MgSm3Y2 (P4/mmm)

MgSm3Y2 was built from MgLa3Y2 (P4/mmm) by replacing La by Sm.

How was it computed?
The geometry is from PBEsol (our DFT code, 420 eV cutoff) under symmetry constraints. Single-point runs followed with all-electron LDA (FLEUR). Values from the machine-learned potential SevenNet-l3i5 follow a separate relaxation.

Computing times, on virtual CPUs of a shared AMD EPYC server
Method | k-points | One run
PBEsol (our DFT code) | 10×10×3 | 66 s on 4 CPUs
LDA (FLEUR) | 10×10×3 | not given
SevenNet-l3i5 | n/a | under 1 s on 1 CPU
One run is the wall time to compute the 6-atom cell from scratch, at fixed geometry with those k-points, plus any analysis of its bands, orbitals and charges, which differs between methods.

PBEsol: Without U the 4f levels lie too near the Fermi level. LDA: The open 4f shell is treated as ordinary bands, which puts it at or too near the Fermi level, so gaps aren't realistic. The density of states is a broadened average over interpolated bands, and can be 20% or more from the value at the Fermi level itself. The spins were started parallel, and another order may lie lower.

What does the calculation predict?
Property | Method and value
Formation energy (eV/atom) | PBEsol gives 0.017, SevenNet-l3i5 gives −0.030
Spin moment per atom (μB) | PBEsol gives 3.30, LDA gives 3.15
Volume per atom (Å³) | PBEsol gives 31.37, SevenNet-l3i5 gives 31.51
Bulk modulus (GPa) | SevenNet-l3i5 gives 41
Density of states at E_F (states/eV per atom) | PBEsol gives 5.02, LDA gives 6.69

It has no band gap in PBEsol, and the states at the Fermi level are mainly Sm f. The hybrid HSE06 in the program VASP has no result, as it failed a test of convergence.

What is known of its stability?
At 0 K, SevenNet-l3i5 finds no imaginary vibration in a supercell of 24 atoms.

Where are the atoms?
The crystal is tetragonal, P4/mmm (No. 123), with a = 3.552 Å, c = 14.915 Å. Its sites are Mg 1d (1/2, 1/2, 1/2); Y 2h (1/2, 1/2, 0.1711); Sm 1a (0, 0, 0), 2g (0, 0, 0.3451).